Computed properties of HfTiW (Imma)

This crystal was modelled from ZrTiW (Imma) by replacing Zr by Hf.

We optimised the atoms and lattice with plane-wave r2SCAN in our DFT code, keeping the symmetry. For comparison we relaxed it with PBEsol (our DFT code).

Computing times, on virtual CPUs of a shared AMD EPYC server
Method | k-points | One run
r2SCAN (our DFT code) | 10×10×10 | 1.7 min on 1 CPU
PBEsol (our DFT code) | 10×10×10 | 74 s on 1 CPU
SCAN (VASP) | 10×10×10 | not given
HSE06 (our DFT code) | 8×8×8 | 64 s on 8 CPUs
HISS (our DFT code) | 8×8×8 | 81 s on 8 CPUs
PBEsol+DMFT (w2dynamics) | 8×8×8 | not given
One run is the wall time to compute the 6-atom cell from scratch, at fixed geometry with those k-points, plus any analysis of its bands, orbitals and charges, which differs between methods. DMFT's k-points and times are for primitive cells, which can have fewer atoms, and one run covers its bands and all the iterations of its loop.

The plasma energy is the unscreened one, from the bands' slopes on the Fermi surface, which was sampled on a fine grid of its own, and not on the k-mesh. It is not the plasmon's energy, which is shifted by transitions between bands. Among metals that have been measured, Drude fits to optical data mostly come within 10% of such values for simple and noble metals. They are up to about 40% lower for transition metals and their compounds, and lower still for strongly correlated ones. The mean over directions is a root mean square. Spin-orbit coupling can matter with Hf and W: in tests on metals with 5d elements, it lowered the plasma energy by 5% typically and 17% at most. The resistivity is only the part that phonons cause in a perfect, ordered crystal, by the Boltzmann equation with harmonic phonons and no thermal expansion. In tests, half of 74 compounds measured 1.1 to 2 times r2SCAN's value, or 1.2 to 2.1 times PBEsol's, in part from their defects. A quarter measured more, carbides often several times as much, and a few about a third less than was computed. Spin-orbit coupling is left out, and can matter with Hf or W: in tests with Ta, W, Re, Ir and Pt, leaving it out put the resistivity 4 to 36% low. With a mean free path under about 3 nm a real metal's resistivity begins to saturate. That is left out, and may be why PBEsol puts titanium's and vanadium's about 25% high. Vanadium's is 60% high in r2SCAN, which makes its coupling too strong. The mean over directions is the inverse of the mean conductivity, and is near a polycrystal's value.

Orthorhombic, Imma (No. 74), with a = 5.212 Å, b = 5.582 Å, c = 7.530 Å
Ti 4a (0, 0, 0)
Hf 4e (0, 1/4, 0.376)
W 4d (1/4, 1/4, 3/4)

Property | Method and value
Formation energy (eV/atom) | r2SCAN gives 0.018, PBEsol gives −0.014
Volume per atom (Å³) | r2SCAN gives 18.25, PBEsol gives 17.77
Resistivity from phonons at 300 K (mean over directions), in μΩ cm | PBEsol gives 73.1
Drude plasma energy (mean over directions), in eV | r2SCAN gives 3.40, PBEsol gives 3.49

It has no band gap in r2SCAN, and the states at the Fermi level are mainly Hf d and Ti d. It has none in HSE06 or HISS either. Dynamical mean-field theory (PBEsol+DMFT in w2dynamics; U = 3.7 eV and J = 0.57 eV on Ti d) describes the paramagnet at 600 K. Such results depend on U and J. The paramagnet is a Fermi liquid. It has a mass enhancement of 1.1 and no large unscreened d moment.

At 0 K, r2SCAN finds no imaginary vibration in a supercell of 48 atoms.